Relaxed structures: In2BiSbS6

Biaxial strain was applied to In2BiSbS6 in the (100) plane. Positive strain is tensile. Indices refer to the conventional cell of the ordered crystal (Pmn21). The atoms and the rest of the lattice relaxed, so that the only stress is the imposed one.

In2BiSbS6 (Pmn21), relaxed in HSE06:
{"group": "Pmn2_1", "cell": {"a": 3.888, "b": 9.378, "c": 13.639}, "sites": [["Bi", "2a", 0, 0.7821, 0.3521], ["In", "2a", 0, 0.4017, 0.5499], ["In", "2a", 0, 0.8917, 0.9574], ["S", "2a", 0, 0.0458, 0.7978], ["S", "2a", 0, 0.2613, 0.3923], ["S", "2a", 0, 0.4031, 0.9816], ["S", "2a", 0, 0.5754, 0.696], ["S", "2a", 0, 0.7465, 0.1189], ["S", "2a", 0, 0.918, 0.5185], ["Sb", "2a", 0, 0.2662, 0.1356]]}

In2BiSbS6 (Pmn21), -0.75% biaxial strain in the (100) plane, relaxed in HSE06:
{"group": "Pmn2_1", "cell": {"a": 3.897, "b": 9.31, "c": 13.531}, "sites": [["Bi", "2a", 0, 0.7788, 0.3509], ["In", "2a", 0, 0.4016, 0.5497], ["In", "2a", 0, 0.8937, 0.9567], ["S", "2a", 0, 0.048, 0.7964], ["S", "2a", 0, 0.26, 0.391], ["S", "2a", 0, 0.404, 0.982], ["S", "2a", 0, 0.5744, 0.6979], ["S", "2a", 0, 0.7475, 0.119], ["S", "2a", 0, 0.9162, 0.5189], ["Sb", "2a", 0, 0.2658, 0.1376]]}

In2BiSbS6 (Pmn21), -0.75% biaxial strain in the (100) plane, relaxed in PBEsol:
{"group": "Pmn2_1", "cell": {"a": 3.887, "b": 9.22, "c": 12.938}, "sites": [["Bi", "2a", 0, 0.7688, 0.3462], ["In", "2a", 0, 0.4088, 0.5451], ["In", "2a", 0, 0.9038, 0.9563], ["S", "2a", 0, 0.0524, 0.7883], ["S", "2a", 0, 0.252, 0.384], ["S", "2a", 0, 0.4033, 0.9792], ["S", "2a", 0, 0.5694, 0.7074], ["S", "2a", 0, 0.7433, 0.1187], ["S", "2a", 0, 0.9129, 0.5256], ["Sb", "2a", 0, 0.2623, 0.1492]]}

In2BiSbS6 (Pmn21), -0.75% biaxial strain in the (100) plane, relaxed in r2SCAN:
{"group": "Pmn2_1", "cell": {"a": 3.905, "b": 9.313, "c": 13.376}, "sites": [["Bi", "2a", 0, 0.7747, 0.3474], ["In", "2a", 0, 0.4029, 0.5478], ["In", "2a", 0, 0.8991, 0.957], ["S", "2a", 0, 0.0499, 0.7932], ["S", "2a", 0, 0.2557, 0.3889], ["S", "2a", 0, 0.4063, 0.9819], ["S", "2a", 0, 0.5698, 0.7023], ["S", "2a", 0, 0.7472, 0.119], ["S", "2a", 0, 0.9141, 0.5204], ["Sb", "2a", 0, 0.2678, 0.1422]]}

In2BiSbS6 (Pmn21), +0.75% biaxial strain in the (100) plane, relaxed in HSE06:
{"group": "Pmn2_1", "cell": {"a": 3.875, "b": 9.45, "c": 13.736}, "sites": [["Bi", "2a", 0, 0.784, 0.3524], ["In", "2a", 0, 0.4002, 0.5496], ["In", "2a", 0, 0.8921, 0.9583], ["S", "2a", 0, 0.0452, 0.7986], ["S", "2a", 0, 0.26, 0.3932], ["S", "2a", 0, 0.405, 0.9817], ["S", "2a", 0, 0.5738, 0.6951], ["S", "2a", 0, 0.7471, 0.1188], ["S", "2a", 0, 0.9177, 0.5179], ["Sb", "2a", 0, 0.2694, 0.1344]]}

In2BiSbS6 (Pmn21), +0.75% biaxial strain in the (100) plane, relaxed in PBEsol:
{"group": "Pmn2_1", "cell": {"a": 3.856, "b": 9.36, "c": 13.134}, "sites": [["Bi", "2a", 0, 0.773, 0.3473], ["In", "2a", 0, 0.4067, 0.5451], ["In", "2a", 0, 0.9019, 0.9576], ["S", "2a", 0, 0.05, 0.7909], ["S", "2a", 0, 0.2524, 0.3856], ["S", "2a", 0, 0.4042, 0.9795], ["S", "2a", 0, 0.5684, 0.7047], ["S", "2a", 0, 0.7439, 0.1192], ["S", "2a", 0, 0.9132, 0.5243], ["Sb", "2a", 0, 0.2659, 0.1459]]}

In2BiSbS6 (Pmn21), +0.75% biaxial strain in the (100) plane, relaxed in r2SCAN:
{"group": "Pmn2_1", "cell": {"a": 3.879, "b": 9.454, "c": 13.578}, "sites": [["Bi", "2a", 0, 0.7808, 0.3485], ["In", "2a", 0, 0.4019, 0.548], ["In", "2a", 0, 0.8966, 0.9585], ["S", "2a", 0, 0.0461, 0.795], ["S", "2a", 0, 0.2567, 0.3911], ["S", "2a", 0, 0.4068, 0.9819], ["S", "2a", 0, 0.5699, 0.6997], ["S", "2a", 0, 0.7466, 0.1193], ["S", "2a", 0, 0.916, 0.5191], ["Sb", "2a", 0, 0.2708, 0.1389]]}

In2BiSbS6 (Pmn21), +1.5% biaxial strain in the (100) plane, relaxed in HSE06:
{"group": "Pmn2_1", "cell": {"a": 3.869, "b": 9.521, "c": 13.838}, "sites": [["Bi", "2a", 0, 0.7871, 0.3542], ["In", "2a", 0, 0.4, 0.5496], ["In", "2a", 0, 0.8902, 0.9588], ["S", "2a", 0, 0.0434, 0.8002], ["S", "2a", 0, 0.261, 0.3942], ["S", "2a", 0, 0.4039, 0.9812], ["S", "2a", 0, 0.5742, 0.6931], ["S", "2a", 0, 0.7461, 0.1183], ["S", "2a", 0, 0.9195, 0.5179], ["Sb", "2a", 0, 0.2702, 0.1325]]}

In2BiSbS6 (Pmn21), +1.5% biaxial strain in the (100) plane, relaxed in PBEsol:
{"group": "Pmn2_1", "cell": {"a": 3.844, "b": 9.429, "c": 13.231}, "sites": [["Bi", "2a", 0, 0.7754, 0.3479], ["In", "2a", 0, 0.4057, 0.5453], ["In", "2a", 0, 0.9008, 0.9583], ["S", "2a", 0, 0.0485, 0.7921], ["S", "2a", 0, 0.2529, 0.3867], ["S", "2a", 0, 0.4046, 0.9795], ["S", "2a", 0, 0.5684, 0.7031], ["S", "2a", 0, 0.744, 0.1195], ["S", "2a", 0, 0.9137, 0.5237], ["Sb", "2a", 0, 0.2674, 0.1438]]}

In2BiSbS6 (Pmn21), +1.5% biaxial strain in the (100) plane, relaxed in r2SCAN:
{"group": "Pmn2_1", "cell": {"a": 3.867, "b": 9.524, "c": 13.679}, "sites": [["Bi", "2a", 0, 0.7834, 0.3491], ["In", "2a", 0, 0.4012, 0.5479], ["In", "2a", 0, 0.8959, 0.9593], ["S", "2a", 0, 0.0448, 0.7959], ["S", "2a", 0, 0.2566, 0.392], ["S", "2a", 0, 0.4074, 0.9821], ["S", "2a", 0, 0.5694, 0.6985], ["S", "2a", 0, 0.7465, 0.1192], ["S", "2a", 0, 0.9167, 0.5184], ["Sb", "2a", 0, 0.2728, 0.1377]]}

In2BiSbS6 (Pmn21), +1.5% biaxial strain in the (100) plane, other dimensions held, relaxed in HSE06:
{"group": "Pmn2_1", "cell": {"a": 3.888, "b": 9.521, "c": 13.838}, "sites": [["Bi", "2a", 0, 0.786, 0.3548], ["In", "2a", 0, 0.3985, 0.5498], ["In", "2a", 0, 0.891, 0.9587], ["S", "2a", 0, 0.0448, 0.8009], ["S", "2a", 0, 0.2599, 0.3944], ["S", "2a", 0, 0.4053, 0.9807], ["S", "2a", 0, 0.5736, 0.6924], ["S", "2a", 0, 0.7471, 0.1182], ["S", "2a", 0, 0.9185, 0.5183], ["Sb", "2a", 0, 0.2712, 0.1319]]}

In2BiSbS6 (Pmn21), +1.5% biaxial strain in the (100) plane, other dimensions held, relaxed in PBEsol:
{"group": "Pmn2_1", "cell": {"a": 3.871, "b": 9.429, "c": 13.231}, "sites": [["Bi", "2a", 0, 0.7757, 0.3489], ["In", "2a", 0, 0.4052, 0.5458], ["In", "2a", 0, 0.8999, 0.9582], ["S", "2a", 0, 0.0491, 0.793], ["S", "2a", 0, 0.253, 0.3871], ["S", "2a", 0, 0.4047, 0.9789], ["S", "2a", 0, 0.5695, 0.7021], ["S", "2a", 0, 0.7438, 0.1195], ["S", "2a", 0, 0.9141, 0.5241], ["Sb", "2a", 0, 0.2671, 0.1425]]}

In2BiSbS6 (Pmn21), +1.5% biaxial strain in the (100) plane, other dimensions held, relaxed in r2SCAN:
{"group": "Pmn2_1", "cell": {"a": 3.892, "b": 9.524, "c": 13.679}, "sites": [["Bi", "2a", 0, 0.7834, 0.3504], ["In", "2a", 0, 0.4007, 0.5483], ["In", "2a", 0, 0.8951, 0.959], ["S", "2a", 0, 0.0453, 0.7969], ["S", "2a", 0, 0.2569, 0.3923], ["S", "2a", 0, 0.4072, 0.9813], ["S", "2a", 0, 0.5703, 0.6974], ["S", "2a", 0, 0.7463, 0.119], ["S", "2a", 0, 0.9172, 0.519], ["Sb", "2a", 0, 0.2723, 0.1365]]}
